Relaxed structures: Y6PtZn5

Films of Y6PtZn5 with (010) faces were cut to different thicknesses. Each has the bulk's composition, and bare surfaces. Indices refer to the conventional cell of the ordered crystal (Cmmm). On the cubic axes of the simpler crystal in which Zn and Pt aren't told apart, (010) is of the type {110}. The in-plane lattice was held at the bulk's, and all atoms relaxed.

Y6PtZn5 (Cmmm), relaxed in PBEsol:
{"group": "Cmmm", "cell": {"a": 4.962, "b": 14.889, "c": 6.989}, "sites": [["Pt", "2b", 0, 0.5, 0], ["Y", "4k", 0, 0, 0.2446], ["Y", "8n", 0, 0.3365, 0.2484], ["Zn", "2c", 0, 0.5, 0.5], ["Zn", "4i", 0, 0.1747, 0], ["Zn", "4j", 0, 0.169, 0.5]]}

The (010) surface of Y6PtZn5 (Cmmm), 7.4 Å film, relaxed in r2SCAN:
12
Lattice="7.0952 0 0 0 5.0117 0 0 0 18.2022" pbc="T T F"
Zn 0 2.506 6.505
Y 1.739 0 6.656
Y 5.356 0 6.656
Zn 3.548 2.506 6.749
Pt 0 0 9.101
Zn 3.548 0 9.101
Y 1.715 2.506 9.101
Y 5.38 2.506 9.101
Y 1.739 0 11.546
Y 5.356 0 11.546
Zn 3.548 2.506 11.453
Zn 0 2.506 11.697

The (010) surface of Y6PtZn5 (Cmmm), 7.4 Å film, relaxed in PBEsol:
12
Lattice="6.9889 0 0 0 4.9618 0 0 0 18.2022" pbc="T T F"
Zn 0 2.481 6.528
Y 1.717 0 6.686
Y 5.272 0 6.686
Zn 3.494 2.481 6.765
Pt 0 0 9.101
Zn 3.494 0 9.101
Y 1.695 2.481 9.101
Y 5.294 2.481 9.101
Zn 3.494 2.481 11.438
Y 1.717 0 11.516
Y 5.272 0 11.516
Zn 0 2.481 11.674

The (010) surface of Y6PtZn5 (Cmmm), 14.9 Å film, relaxed in r2SCAN:
24
Lattice="7.0952 0 0 0 5.0117 0 0 0 25.6471" pbc="T T F"
Y 1.744 0 6.554
Y 5.351 0 6.554
Zn 0 2.506 6.557
Zn 3.548 2.506 6.717
Pt 0 0 8.828
Zn 3.548 0 8.96
Y 1.712 2.506 9.103
Y 5.383 2.506 9.103
Y 1.77 0 11.484
Y 5.325 0 11.484
Zn 3.548 2.506 11.676
Zn 0 2.506 11.778
Zn 0 0 13.869
Zn 3.548 0 13.971
Y 1.77 2.506 14.163
Y 5.325 2.506 14.163
Y 1.712 0 16.544
Y 5.383 0 16.544
Zn 3.548 2.506 16.687
Pt 0 2.506 16.819
Zn 3.548 0 18.93
Zn 0 0 19.09
Y 1.744 2.506 19.093
Y 5.351 2.506 19.093

The (010) surface of Y6PtZn5 (Cmmm), 14.9 Å film, relaxed in PBEsol:
24
Lattice="6.9889 0 0 0 4.9618 0 0 0 25.6471" pbc="T T F"
Y 1.719 0 6.62
Y 5.27 0 6.62
Zn 0 2.481 6.628
Zn 3.494 2.481 6.785
Pt 0 0 8.879
Zn 3.494 0 9.009
Y 1.693 2.481 9.152
Y 5.296 2.481 9.152
Y 1.749 0 11.502
Y 5.24 0 11.502
Zn 3.494 2.481 11.686
Zn 0 2.481 11.785
Zn 0 0 13.862
Zn 3.494 0 13.961
Y 1.749 2.481 14.145
Y 5.24 2.481 14.145
Y 1.693 0 16.495
Y 5.296 0 16.495
Zn 3.494 2.481 16.638
Pt 0 2.481 16.768
Zn 3.494 0 18.862
Zn 0 0 19.02
Y 1.719 2.481 19.027
Y 5.27 2.481 19.027

The (010) surface of Y6PtZn5 (Cmmm), 22.3 Å film, relaxed in r2SCAN:
36
Lattice="7.0952 0 0 0 5.0117 0 0 0 33.0919" pbc="T T F"
Y 1.743 0 6.532
Y 5.353 0 6.532
Zn 0 2.506 6.503
Zn 3.548 2.506 6.674
Pt 0 0 8.828
Zn 3.548 0 8.946
Y 1.715 2.506 9.061
Y 5.38 2.506 9.061
Y 1.767 0 11.462
Y 5.328 0 11.462
Zn 3.548 2.506 11.597
Zn 0 2.506 11.702
Zn 0 0 13.894
Zn 3.548 0 13.968
Y 1.762 2.506 14.096
Y 5.334 2.506 14.096
Y 1.731 0 16.546
Y 5.365 0 16.546
Pt 0 2.506 16.546
Zn 3.548 2.506 16.546
Y 1.762 2.506 18.996
Y 5.334 2.506 18.996
Zn 3.548 0 19.124
Zn 0 0 19.198
Zn 0 2.506 21.39
Zn 3.548 2.506 21.495
Y 1.767 0 21.63
Y 5.328 0 21.63
Y 1.715 2.506 24.031
Y 5.38 2.506 24.031
Zn 3.548 0 24.146
Pt 0 0 24.264
Zn 3.548 2.506 26.418
Y 1.743 0 26.56
Y 5.353 0 26.56
Zn 0 2.506 26.588

The (010) surface of Y6PtZn5 (Cmmm), 22.3 Å film, relaxed in PBEsol:
36
Lattice="6.9889 0 0 0 4.9618 0 0 0 33.0919" pbc="T T F"
Y 1.718 0 6.635
Y 5.271 0 6.635
Zn 0 2.481 6.61
Zn 3.494 2.481 6.781
Pt 0 0 8.911
Zn 3.494 0 9.029
Y 1.696 2.481 9.147
Y 5.293 2.481 9.147
Y 1.745 0 11.517
Y 5.244 0 11.517
Zn 3.494 2.481 11.65
Zn 0 2.481 11.754
Zn 0 0 13.924
Zn 3.494 0 13.993
Y 1.74 2.481 14.119
Y 5.249 2.481 14.119
Y 1.711 0 16.546
Y 5.278 0 16.546
Pt 0 2.481 16.546
Zn 3.494 2.481 16.546
Y 1.74 2.481 18.973
Y 5.249 2.481 18.973
Zn 3.494 0 19.099
Zn 0 0 19.168
Zn 0 2.481 21.338
Zn 3.494 2.481 21.442
Y 1.745 0 21.575
Y 5.244 0 21.575
Y 1.696 2.481 23.945
Y 5.293 2.481 23.945
Zn 3.494 0 24.063
Pt 0 0 24.181
Zn 3.494 2.481 26.311
Y 1.718 0 26.457
Y 5.271 0 26.457
Zn 0 2.481 26.482
